Relaxed structures from a DFT study of O on As's site in BAs (F-43m)

They can include metastable forms and reference structures, such as a clean host or a free molecule. Learned potentials proposed many of the starting structures, and made any amorphous part.

A periodic cell (As26B27O, net moment 1 μB), relaxed in HSE06:
54
Lattice="-7.1767 0 7.1767 0 7.1767 7.1767 -7.1767 7.1767 0" pbc="T T T"
B -6.909 7.14 0.273
B -5.023 7.154 2.152
B -4.777 2.382 2.398
B -9.561 7.17 2.397
B -0.167 2.579 2.556
As -3.589 3.596 3.579
As -6.011 5.964 3.554
As -8.368 8.364 3.586
B -7.168 2.382 4.81
B -2.383 2.417 4.785
B -4.775 4.822 4.759
B -11.952 7.172 4.796
B -7.171 7.168 4.781
B -4.79 9.554 4.763
As -5.983 3.622 5.957
As -8.379 5.981 5.965
As -3.579 6.001 5.965
As -10.76 8.373 5.979
As -5.981 8.369 5.966
As -8.363 10.779 5.982
B -4.626 2.575 7.017
B -9.547 2.376 7.18
B -7.17 4.807 7.176
B -2.363 4.829 7.17
B -9.572 7.17 7.175
B -4.778 7.186 7.173
B -7.177 9.561 7.175
B -4.757 11.904 7.155
As -10.785 5.964 8.334
As -8.385 3.616 8.351
As -5.979 5.999 8.367
O -13.139 7.728 8.369
As -8.381 8.37 8.363
As -3.575 8.368 8.371
As -5.977 10.743 8.369
As -10.746 10.802 8.369
As -8.338 13.145 8.41
B -9.588 4.818 9.576
B -4.784 4.805 9.565
B -7.178 7.189 9.574
B -9.592 9.558 9.558
B -7.199 11.899 9.598
As -10.863 8.363 10.658
As -8.378 6 10.765
As -5.974 8.369 10.773
As -8.387 10.715 10.777
As -13.149 10.796 10.774
As -10.756 13.157 10.768
B -7.183 4.827 11.988
B -9.567 7.201 11.958
B -9.566 11.94 11.961
As -10.747 10.72 13.135
As -8.281 8.354 13.242
As -13.118 13.145 13.182

A periodic cell (As26B27O, charge -1, net moment 2 μB), relaxed in HSE06:
54
Lattice="-7.1767 0 7.1767 0 7.1767 7.1767 -7.1767 7.1767 0" pbc="T T T"
B -2.398 2.394 0.006
B -4.798 4.796 0.005
B -7.188 4.808 2.394
B -2.412 4.779 2.387
B -9.56 7.18 2.393
B -0.145 2.513 2.554
B -4.679 7.047 2.556
As -3.607 3.586 3.591
As -5.99 5.975 3.615
As -8.393 8.378 3.615
B -2.43 2.388 4.816
B -4.805 4.76 4.817
B -0.02 4.798 4.817
B -7.198 7.171 4.808
B -2.393 7.171 4.819
B -4.804 9.564 4.806
As -6.035 3.569 5.96
As -8.4 5.968 5.986
As -3.602 5.967 5.993
As -10.798 8.334 5.959
As -6 8.368 5.995
As -8.399 10.767 5.994
B -6.938 0.256 7.113
B -5.06 2.128 7.115
B -7.203 4.766 7.183
B -9.604 7.165 7.182
B -4.801 7.167 7.191
B -7.201 9.567 7.193
B -9.587 11.957 7.208
O -13.173 8.365 7.604
As -8.385 3.576 8.393
As -10.793 5.983 8.394
As -6.002 5.962 8.371
As -8.408 8.365 8.371
As -3.594 8.37 8.37
As -10.878 10.666 8.355
As -5.998 10.774 8.369
As -8.297 13.248 8.358
B -7.203 7.166 9.567
B -9.618 9.556 9.57
B -4.799 9.569 9.566
B -11.989 11.926 9.57
As -6.001 8.368 10.746
As -8.41 10.777 10.718
As -10.768 13.135 10.717
As -8.395 5.973 10.768
As -10.782 8.357 10.792
As -13.188 10.761 10.791
B -4.774 7.143 11.911
B -7.225 9.594 11.911
B -9.589 11.956 11.953
As -8.377 8.404 13.136
As -13.143 13.168 13.133
As -10.779 10.767 13.162

A periodic cell (As26B27O, charge -3), relaxed in HSE06:
54
Lattice="-7.1767 0 7.1767 0 7.1767 7.1767 -7.1767 7.1767 0" pbc="T T T"
B -6.874 7.107 0.28
B -5.023 7.144 2.159
B -4.781 2.396 2.401
B -9.536 7.191 2.411
B -0.143 2.578 2.565
As -3.583 3.601 3.577
As -6.001 5.985 3.56
As -8.35 8.443 3.576
B -7.163 2.408 4.823
B -9.561 4.79 4.787
B -4.799 4.823 4.754
B -11.948 7.186 4.817
B -7.186 7.191 4.769
B -9.586 9.54 4.784
As -5.94 3.607 5.997
As -8.373 6.004 5.977
As -3.576 6.006 5.954
As -10.806 8.42 6.008
As -5.979 8.388 5.957
As -8.38 10.778 5.954
B -4.705 2.522 7.12
B -9.523 2.406 7.186
B -7.174 4.796 7.177
B -2.36 4.831 7.186
B -9.598 7.189 7.176
B -4.776 7.198 7.169
B -7.186 9.576 7.168
As -10.783 10.789 8.331
As -8.349 3.602 8.406
As -10.778 5.974 8.354
As -5.971 6 8.369
O -13.119 7.607 8.357
As -8.396 8.388 8.365
As -3.564 8.38 8.37
As -5.981 10.76 8.36
As -8.337 13.165 8.394
B -9.579 4.815 9.55
B -7.176 7.204 9.572
B -9.606 9.596 9.555
B -7.198 11.925 9.595
B -11.948 11.979 9.579
As -10.884 8.385 10.639
As -13.191 10.784 10.747
As -8.376 5.999 10.754
As -5.977 8.382 10.778
As -8.38 10.734 10.77
As -10.751 13.181 10.764
B -9.577 7.223 11.936
B -11.967 9.592 11.935
B -7.163 4.816 11.97
As -10.741 10.735 13.142
As -8.28 8.357 13.241
As -13.12 13.158 13.164
B -11.932 11.93 14.329

A periodic cell (As26B27O, charge -2, net moment 1 μB), relaxed in HSE06:
54
Lattice="-7.1767 0 7.1767 0 7.1767 7.1767 -7.1767 7.1767 0" pbc="T T T"
B -6.905 7.109 0.282
B -5.028 7.133 2.159
B -4.784 2.406 2.409
B -9.552 7.199 2.416
B -0.108 2.555 2.508
As -3.588 3.615 3.594
As -6.015 5.983 3.571
As -8.355 8.433 3.571
B -7.17 2.417 4.835
B -9.572 4.796 4.795
B -4.803 4.833 4.771
B -11.953 7.2 4.822
B -7.191 7.2 4.776
B -9.574 9.569 4.795
As -5.957 3.624 6.002
As -8.382 6.011 5.979
As -3.587 6.015 5.97
As -10.803 8.435 6.019
As -5.989 8.395 5.966
As -8.382 10.797 5.976
B -4.725 2.532 7.13
B -9.541 2.408 7.195
B -7.181 4.818 7.183
B -2.377 4.84 7.195
B -9.597 7.199 7.176
B -4.785 7.21 7.179
B -7.191 9.585 7.178
As -10.779 5.978 8.349
As -10.789 10.804 8.346
As -8.365 3.623 8.395
As -5.983 6.013 8.375
O -13.127 7.61 8.364
As -8.399 8.396 8.373
As -3.576 8.39 8.38
As -5.987 10.767 8.375
As -8.352 13.163 8.413
B -9.59 4.825 9.561
B -4.781 4.817 9.581
B -7.185 7.211 9.581
B -9.615 9.599 9.562
B -7.21 11.924 9.61
As -10.885 8.386 10.651
As -8.387 6.01 10.769
As -5.984 8.393 10.79
As -8.397 10.736 10.788
As -13.185 10.801 10.75
As -10.762 13.188 10.775
B -11.979 9.592 11.935
B -7.171 4.828 11.981
B -9.581 7.228 11.957
As -10.75 10.736 13.142
As -13.129 13.157 13.173
As -8.282 8.369 13.257
B -11.936 11.928 14.335

A periodic cell (As26B27O, charge -1), relaxed in HSE06:
54
Lattice="-7.1767 0 7.1767 0 7.1767 7.1767 -7.1767 7.1767 0" pbc="T T T"
B -6.909 7.114 0.284
B -5.025 7.128 2.159
B -4.783 2.401 2.409
B -9.557 7.196 2.409
B -0.101 2.566 2.49
As -3.59 3.615 3.591
As -6.016 5.973 3.572
As -8.345 8.41 3.562
B -7.177 2.409 4.829
B -2.389 2.415 4.792
B -9.574 4.793 4.795
B -4.792 4.832 4.776
B -11.961 7.198 4.815
B -7.181 7.196 4.777
As -5.983 3.637 5.988
As -8.389 6.017 5.972
As -3.588 6.017 5.973
As -10.801 8.415 6.019
As -5.99 8.393 5.969
As -8.374 10.795 5.983
B -4.715 2.558 7.107
B -9.548 2.404 7.191
B -7.187 4.834 7.18
B -2.377 4.839 7.185
B -9.593 7.196 7.184
B -4.786 7.209 7.18
B -7.188 9.582 7.182
B -4.761 11.919 7.159
As -10.782 5.97 8.346
As -8.377 3.633 8.375
As -5.987 6.02 8.376
O -13.127 7.632 8.371
As -8.396 8.394 8.373
As -3.579 8.39 8.379
As -10.777 10.816 8.368
As -5.985 10.763 8.378
As -8.353 13.155 8.418
B -9.59 4.827 9.572
B -4.785 4.83 9.582
B -7.188 7.211 9.583
B -9.612 9.585 9.566
B -7.21 11.915 9.612
As -10.877 8.377 10.661
As -8.387 6.013 10.771
As -5.985 8.393 10.787
As -8.401 10.733 10.79
As -13.17 10.811 10.76
As -10.761 13.189 10.78
B -11.979 9.582 11.936
B -7.181 4.834 11.987
B -9.576 7.223 11.965
As -10.753 10.735 13.138
As -13.128 13.152 13.178
As -8.285 8.369 13.258

A periodic cell (As26B27O, charge +1), relaxed in DD-RSH-CAM:
54
Lattice="-7.1767 0 7.1767 0 7.1767 7.1767 -7.1767 7.1767 0" pbc="T T T"
B -4.782 2.386 2.397
B -2.415 4.824 2.413
B -9.567 7.174 2.392
B -0.21 2.617 2.6
As -6.012 5.978 3.547
As -3.596 3.601 3.578
As -8.389 8.356 3.609
B -7.174 2.376 4.802
B -2.394 2.439 4.794
B -4.763 4.832 4.758
B -0.015 4.831 4.816
B -7.166 7.17 4.788
B -4.786 9.547 4.774
As -6.005 3.627 5.951
As -8.38 5.98 5.964
As -3.58 6.011 5.967
As -10.748 8.347 5.97
As -5.983 8.372 5.973
As -8.363 10.782 5.99
B -4.57 2.621 6.957
B -7.168 4.815 7.187
B -2.365 4.836 7.161
B -9.562 7.165 7.187
B -4.778 7.192 7.178
B -2.376 9.547 7.175
B -7.174 9.565 7.181
B -4.758 11.909 7.155
B -14.085 7.176 7.441
As -8.393 3.617 8.338
As -10.793 5.97 8.336
As -5.981 6.01 8.368
O -13.125 7.808 8.356
As -8.376 8.372 8.365
As -3.579 8.375 8.373
As -10.738 10.805 8.393
As -5.977 10.754 8.37
As -8.335 13.158 8.408
B -12.199 7.19 9.322
B -4.795 4.814 9.563
B -7.181 7.19 9.578
B -9.583 9.549 9.567
B -7.2 11.909 9.597
As -10.861 8.364 10.664
As -8.38 6.005 10.77
As -5.975 8.371 10.769
As -8.385 10.722 10.774
As -13.132 10.8 10.788
As -10.755 13.158 10.767
B -9.567 7.205 11.959
B -9.567 11.941 11.96
B -11.961 14.345 11.963
As -10.747 10.725 13.136
As -8.284 8.354 13.24
As -13.12 13.151 13.187

A periodic cell (As26B27O, net moment 1 μB), relaxed in DD-RSH-CAM:
54
Lattice="-7.1767 0 7.1767 0 7.1767 7.1767 -7.1767 7.1767 0" pbc="T T T"
B -6.904 7.144 0.276
B -5.025 7.158 2.148
B -4.777 2.381 2.398
B -9.56 7.17 2.397
B -0.165 2.578 2.554
As -3.588 3.596 3.578
As -6.01 5.966 3.552
As -8.367 8.364 3.585
B -7.169 2.38 4.81
B -2.383 2.416 4.785
B -4.774 4.821 4.759
B -11.953 7.171 4.795
B -7.17 7.168 4.78
B -4.79 9.554 4.763
As -5.985 3.622 5.957
As -8.379 5.981 5.964
As -3.579 6.001 5.964
As -10.761 8.37 5.979
As -5.981 8.369 5.966
As -8.363 10.778 5.981
B -4.627 2.575 7.017
B -9.547 2.375 7.18
B -7.171 4.807 7.177
B -2.364 4.828 7.17
B -9.572 7.169 7.176
B -4.778 7.186 7.174
B -7.177 9.561 7.175
B -4.757 11.904 7.155
As -10.786 5.966 8.335
As -8.385 3.615 8.351
As -5.979 5.999 8.367
O -13.137 7.736 8.368
As -8.381 8.37 8.364
As -3.575 8.368 8.371
As -5.977 10.744 8.368
As -10.747 10.801 8.371
As -8.336 13.147 8.408
B -9.588 4.818 9.576
B -4.785 4.805 9.566
B -7.178 7.188 9.575
B -9.592 9.557 9.56
B -7.199 11.9 9.598
As -10.866 8.362 10.656
As -8.378 5.999 10.765
As -5.974 8.369 10.773
As -8.386 10.715 10.777
As -13.149 10.795 10.774
As -10.755 13.157 10.768
B -7.182 4.827 11.989
B -9.567 7.202 11.958
B -9.566 11.94 11.961
As -10.747 10.72 13.135
As -8.28 8.351 13.245
As -13.119 13.147 13.183

A periodic cell (As26B27O, charge -1, net moment 2 μB), relaxed in DD-RSH-CAM:
54
Lattice="-7.1767 0 7.1767 0 7.1767 7.1767 -7.1767 7.1767 0" pbc="T T T"
B -2.398 2.394 0.006
B -4.799 4.796 0.005
B -7.189 4.808 2.393
B -2.412 4.779 2.386
B -9.559 7.179 2.392
B -0.141 2.509 2.551
B -4.683 7.051 2.553
As -3.607 3.586 3.591
As -5.991 5.976 3.613
As -8.392 8.377 3.613
B -2.429 2.388 4.816
B -4.806 4.76 4.817
B -0.02 4.798 4.817
B -7.198 7.17 4.809
B -2.393 7.171 4.819
B -4.803 9.564 4.807
As -6.034 3.567 5.961
As -8.401 5.968 5.986
As -3.602 5.967 5.993
As -10.8 8.336 5.96
As -6 8.368 5.995
As -8.399 10.767 5.993
B -6.935 0.259 7.117
B -5.064 2.124 7.119
B -7.202 4.765 7.183
B -9.604 7.165 7.182
B -4.8 7.167 7.192
B -7.202 9.567 7.193
B -9.587 11.957 7.209
O -13.173 8.365 7.612
As -8.383 3.574 8.393
As -10.795 5.985 8.394
As -6.002 5.961 8.371
As -8.409 8.365 8.371
As -3.594 8.369 8.369
As -10.881 10.663 8.353
As -5.998 10.774 8.369
As -8.294 13.25 8.355
B -7.202 7.167 9.567
B -9.619 9.557 9.569
B -4.799 9.569 9.567
B -11.988 11.926 9.569
As -6.001 8.368 10.747
As -8.41 10.777 10.717
As -10.768 13.135 10.716
As -8.395 5.972 10.767
As -10.783 8.358 10.79
As -13.188 10.76 10.789
B -4.773 7.143 11.912
B -7.225 9.595 11.912
B -9.589 11.956 11.953
As -8.376 8.402 13.137
As -13.144 13.17 13.134
As -10.778 10.768 13.162

A periodic cell (As26B27O, charge -3), relaxed in DD-RSH-CAM:
54
Lattice="-7.1767 0 7.1767 0 7.1767 7.1767 -7.1767 7.1767 0" pbc="T T T"
B -6.867 7.114 0.283
B -5.024 7.148 2.157
B -4.782 2.396 2.401
B -9.537 7.191 2.409
B -0.143 2.578 2.565
As -3.584 3.601 3.575
As -5.998 5.987 3.558
As -8.35 8.438 3.577
B -7.164 2.403 4.822
B -9.561 4.789 4.786
B -4.797 4.823 4.754
B -11.951 7.183 4.817
B -7.184 7.19 4.771
B -9.589 9.541 4.784
As -5.944 3.607 5.993
As -8.376 6.006 5.975
As -3.576 6.007 5.952
As -10.808 8.413 6.007
As -5.979 8.389 5.958
As -8.381 10.777 5.953
B -4.708 2.519 7.121
B -9.522 2.404 7.184
B -7.175 4.797 7.176
B -2.361 4.831 7.185
B -9.598 7.187 7.179
B -4.776 7.198 7.169
B -7.187 9.576 7.17
As -10.781 10.788 8.335
As -8.352 3.604 8.403
As -10.779 5.973 8.356
As -5.972 6.003 8.369
O -13.115 7.619 8.358
As -8.397 8.387 8.364
As -3.566 8.38 8.369
As -5.981 10.76 8.359
As -8.334 13.167 8.391
B -9.578 4.816 9.554
B -7.177 7.204 9.574
B -9.605 9.593 9.557
B -7.197 11.926 9.596
B -11.95 11.98 9.579
As -10.887 8.382 10.637
As -13.189 10.785 10.75
As -8.377 6.001 10.754
As -5.976 8.38 10.775
As -8.379 10.733 10.769
As -10.751 13.181 10.762
B -9.577 7.225 11.936
B -11.965 9.59 11.937
B -7.166 4.816 11.971
As -10.741 10.736 13.142
As -8.278 8.352 13.243
As -13.12 13.159 13.166
B -11.933 11.929 14.33

A periodic cell (As26B27O, charge -2, net moment 1 μB), relaxed in DD-RSH-CAM:
54
Lattice="-7.1767 0 7.1767 0 7.1767 7.1767 -7.1767 7.1767 0" pbc="T T T"
B -6.893 7.104 0.294
B -5.037 7.13 2.149
B -4.784 2.403 2.408
B -9.55 7.201 2.416
B -0.104 2.553 2.505
As -3.59 3.617 3.591
As -6.012 5.983 3.569
As -8.355 8.435 3.572
B -7.174 2.413 4.838
B -9.571 4.794 4.795
B -4.803 4.834 4.773
B -11.953 7.201 4.822
B -7.19 7.2 4.775
B -9.575 9.57 4.795
As -5.958 3.623 6.001
As -8.382 6.014 5.978
As -3.585 6.02 5.968
As -10.803 8.436 6.019
As -5.988 8.396 5.964
As -8.381 10.797 5.977
B -4.728 2.532 7.132
B -9.54 2.406 7.194
B -7.18 4.819 7.184
B -2.379 4.841 7.195
B -9.598 7.199 7.177
B -4.785 7.211 7.18
B -7.191 9.584 7.179
As -10.789 10.802 8.347
As -8.364 3.621 8.395
As -10.781 5.977 8.351
As -5.983 6.016 8.375
O -13.128 7.61 8.363
As -8.401 8.397 8.373
As -3.574 8.391 8.378
As -5.987 10.767 8.375
As -8.351 13.165 8.41
B -9.588 4.826 9.559
B -4.783 4.818 9.581
B -7.187 7.211 9.581
B -9.617 9.596 9.566
B -7.211 11.926 9.611
As -10.892 8.383 10.647
As -8.387 6.013 10.769
As -5.985 8.393 10.791
As -8.394 10.736 10.786
As -13.185 10.8 10.751
As -10.761 13.189 10.775
B -11.977 9.591 11.936
B -7.169 4.828 11.98
B -9.582 7.231 11.955
As -10.751 10.739 13.143
As -13.131 13.157 13.174
As -8.28 8.362 13.263
B -11.936 11.93 14.336

A periodic cell (As26B27O, charge -1), relaxed in DD-RSH-CAM:
54
Lattice="-7.1767 0 7.1767 0 7.1767 7.1767 -7.1767 7.1767 0" pbc="T T T"
B -6.904 7.121 0.288
B -5.028 7.134 2.155
B -4.783 2.401 2.409
B -9.558 7.195 2.409
B -0.103 2.564 2.491
As -3.59 3.614 3.591
As -6.013 5.976 3.569
As -8.345 8.407 3.563
B -7.178 2.408 4.83
B -2.388 2.414 4.791
B -9.574 4.792 4.795
B -4.792 4.832 4.775
B -11.961 7.197 4.815
B -7.18 7.195 4.778
As -5.983 3.636 5.987
As -8.389 6.016 5.972
As -3.587 6.017 5.973
As -10.799 8.413 6.017
As -5.989 8.393 5.969
As -8.374 10.794 5.982
B -4.714 2.556 7.106
B -9.548 2.402 7.19
B -7.187 4.833 7.18
B -2.377 4.839 7.185
B -9.592 7.195 7.185
B -4.786 7.208 7.18
B -7.188 9.582 7.183
B -4.761 11.921 7.16
As -10.784 5.973 8.348
As -8.378 3.632 8.374
As -5.987 6.019 8.376
O -13.126 7.644 8.371
As -8.396 8.393 8.374
As -3.579 8.389 8.378
As -10.777 10.815 8.369
As -5.985 10.764 8.378
As -8.35 13.158 8.415
B -9.59 4.828 9.571
B -4.785 4.829 9.582
B -7.189 7.21 9.584
B -9.611 9.585 9.567
B -7.21 11.917 9.612
As -10.88 8.376 10.659
As -8.388 6.012 10.771
As -5.986 8.392 10.787
As -8.4 10.733 10.789
As -13.17 10.809 10.76
As -10.761 13.188 10.78
B -11.978 9.581 11.937
B -7.18 4.834 11.987
B -9.577 7.223 11.964
As -10.754 10.735 13.138
As -13.13 13.155 13.18
As -8.283 8.365 13.26

A periodic cell (As26B27O, net moment 1 μB), relaxed in HSE06:
54
Lattice="-7.1767 0 7.1767 0 7.1767 7.1767 -7.1767 7.1767 0" pbc="T T T"
B -4.778 2.391 2.389
B -7.162 4.803 2.393
B -2.391 4.782 2.406
B -9.547 7.174 2.377
B -0.21 2.605 2.612
B -4.632 7.023 2.564
As -3.589 3.584 3.591
As -5.956 5.96 3.61
As -8.381 8.34 3.618
B -4.776 4.754 4.825
B -7.151 7.163 4.807
B -2.365 7.166 4.825
B -4.772 9.542 4.806
B -9.592 9.581 4.825
B -7.189 11.984 4.824
As -6.01 3.561 5.958
As -8.378 5.971 5.973
As -3.576 5.964 5.997
As -10.79 8.333 5.97
As -5.975 8.365 5.997
As -8.377 10.768 5.998
B -6.941 0.262 7.153
B -5.057 2.144 7.151
B -11.95 4.787 7.179
B -7.169 4.777 7.169
B -9.573 7.166 7.179
B -4.773 7.165 7.191
B -7.175 9.567 7.19
B -9.563 11.957 7.21
O -13.185 8.398 7.717
As -8.383 3.597 8.346
As -10.765 5.979 8.38
As -5.981 5.968 8.366
As -8.381 8.366 8.367
As -3.577 8.372 8.367
As -10.851 10.666 8.355
As -5.975 10.771 8.368
As -8.274 13.242 8.358
B -7.176 7.17 9.565
B -9.59 9.555 9.567
B -11.958 11.938 9.551
As -5.979 8.369 10.745
As -8.386 10.774 10.715
As -10.747 13.136 10.717
As -8.37 5.979 10.767
As -10.746 8.347 10.787
As -13.125 10.772 10.794
B -7.202 9.593 11.913
B -9.564 11.955 11.945
B -11.931 14.323 11.91
As -8.35 8.399 13.137
As -10.757 10.768 13.15
As -13.12 13.18 13.145
B -9.563 9.561 14.346

A periodic cell (As26B27O, net moment 1 μB), relaxed in DD-RSH-CAM:
54
Lattice="-7.1767 0 7.1767 0 7.1767 7.1767 -7.1767 7.1767 0" pbc="T T T"
B -7.163 4.804 2.39
B -2.387 4.778 2.411
B -9.547 7.173 2.374
B -0.221 2.615 2.618
B -4.623 7.012 2.563
As -3.593 3.582 3.592
As -5.956 5.96 3.607
As -8.384 8.342 3.617
B -4.777 4.754 4.828
B -0.017 4.812 4.83
B -7.15 7.164 4.804
B -2.364 7.166 4.827
B -4.774 9.542 4.806
B -9.593 9.586 4.829
As -6.008 3.557 5.958
As -8.378 5.969 5.972
As -3.575 5.966 5.997
As -10.789 8.333 5.97
As -5.976 8.366 5.994
As -8.378 10.771 6.003
B -6.925 0.278 7.151
B -5.061 2.135 7.157
B -11.949 4.786 7.18
B -7.167 4.777 7.168
B -9.572 7.163 7.179
B -4.775 7.165 7.189
B -7.175 9.565 7.191
B -9.568 11.958 7.214
O -13.188 8.405 7.711
As -8.378 3.592 8.343
As -10.76 5.975 8.383
As -5.982 5.969 8.365
As -8.383 8.366 8.366
As -3.578 8.372 8.366
As -10.857 10.659 8.356
As -5.975 10.772 8.366
As -8.273 13.244 8.355
B -7.176 7.171 9.564
B -9.591 9.554 9.567
B -4.78 9.566 9.564
B -11.96 11.938 9.552
As -5.978 8.368 10.747
As -8.384 10.775 10.712
As -10.746 13.137 10.716
As -8.368 5.984 10.769
As -10.748 8.347 10.785
As -13.13 10.775 10.796
B -7.203 9.593 11.91
B -9.563 11.952 11.942
B -11.929 14.319 11.91
As -8.344 8.399 13.137
As -13.119 13.182 13.147
As -10.755 10.768 13.151
B -9.562 9.557 14.346
